Relaxed structures: HfN

The amount of Mn in HfN was varied, by putting it in place of one Hf atom in cells of 54, 32 and 16 atoms. In each cell the atoms and the lattice relaxed.

HfN (Fm-3m), relaxed in PBEsol (our DFT code):
{"group": "Fm-3m", "cell": {"a": 4.502}, "sites": [["Hf", "4a", 0, 0, 0], ["N", "4b", 0, 0, 0.5]]}

Mn substituting for Hf in HfN (Fm-3m), 3.7% Mn, spin-polarized, relaxed in PBEsol (our DFT code):
{"group": "Fm-3m", "cell": {"a": 13.491}, "sites": [["Hf", "24e", 0, 0, 0.3356], ["Hf", "32f", 0.1668, 0.1668, 0.3332], ["Hf", "48h", 0, 0.1651, 0.1651], ["Mn", "4a", 0, 0, 0], ["N", "4b", 0, 0, 0.5], ["N", "24e", 0, 0, 0.1685], ["N", "32f", 0.1665, 0.1665, 0.1665], ["N", "48i", 0, 0.1671, 0.3329]]}

Mn substituting for Hf in HfN (Fm-3m), 3.7% Mn, spin-polarized, relaxed in r2SCAN (VASP) (doubtful):
{"group": "Fm-3m", "cell": {"a": 13.501}, "sites": [["Hf", "24e", 0, 0, 0.3364], ["Hf", "32f", 0.1669, 0.1669, 0.3331], ["Hf", "48h", 0, 0.1645, 0.1645], ["Mn", "4a", 0, 0, 0], ["N", "4b", 0, 0, 0.5], ["N", "24e", 0, 0, 0.1661], ["N", "32f", 0.1664, 0.1664, 0.1664], ["N", "48i", 0, 0.1674, 0.3326]]}

Mn substituting for Hf in HfN (Fm-3m), 6.25% Mn, spin-polarized, relaxed in PBEsol (our DFT code):
{"group": "Im-3m", "cell": {"a": 8.988}, "sites": [["Hf", "6b", 0, 0, 0.5], ["Hf", "24h", 0, 0.2488, 0.2488], ["Mn", "2a", 0, 0, 0], ["N", "8c", 0.25, 0.25, 0.25], ["N", "12d", 0, 0.25, 0.5], ["N", "12e", 0, 0, 0.2513]]}

Mn substituting for Hf in HfN (Fm-3m), 6.25% Mn, spin-polarized, relaxed in r2SCAN (VASP) (doubtful):
{"group": "Im-3m", "cell": {"a": 8.984}, "sites": [["Hf", "6b", 0, 0, 0.5], ["Hf", "24h", 0, 0.249, 0.249], ["Mn", "2a", 0, 0, 0], ["N", "8c", 0.25, 0.25, 0.25], ["N", "12d", 0, 0.25, 0.5], ["N", "12e", 0, 0, 0.2486]]}

Mn substituting for Hf in HfN (Fm-3m), 12.5% Mn, spin-polarized, relaxed in PBEsol (our DFT code):
{"group": "Fm-3m", "cell": {"a": 8.976}, "sites": [["Hf", "4b", 0, 0, 0.5], ["Hf", "24d", 0, 0.25, 0.25], ["Mn", "4a", 0, 0, 0], ["N", "8c", 0.25, 0.25, 0.25], ["N", "24e", 0, 0, 0.2538]]}

Mn substituting for Hf in HfN (Fm-3m), 12.5% Mn, spin-polarized, relaxed in r2SCAN (VASP) (doubtful):
{"group": "Fm-3m", "cell": {"a": 8.952}, "sites": [["Hf", "4b", 0, 0, 0.5], ["Hf", "24d", 0, 0.25, 0.25], ["Mn", "4a", 0, 0, 0], ["N", "8c", 0.25, 0.25, 0.25], ["N", "24e", 0, 0, 0.2521]]}
